Relaxed structures: K2HgZnAs2

In K2HgZnAs2, every Hg atom was replaced by Cd or Pb. Each began in the structure of K2HgZnAs2, and the atoms and the lattice relaxed within its symmetry.

K2PbZnAs2 (P-6m2), held on the lattice of K2HgZnAs2, relaxed in PBEsol:
{"group": "P-6m2", "cell": {"a": 4.384, "c": 10.062}, "sites": [["As", "1a", 0, 0, 0], ["As", "1d", "1/3", "2/3", 0.5], ["K", "2i", "2/3", "1/3", 0.2607], ["Pb", "1c", "1/3", "2/3", 0], ["Zn", "1b", 0, 0, 0.5]]}
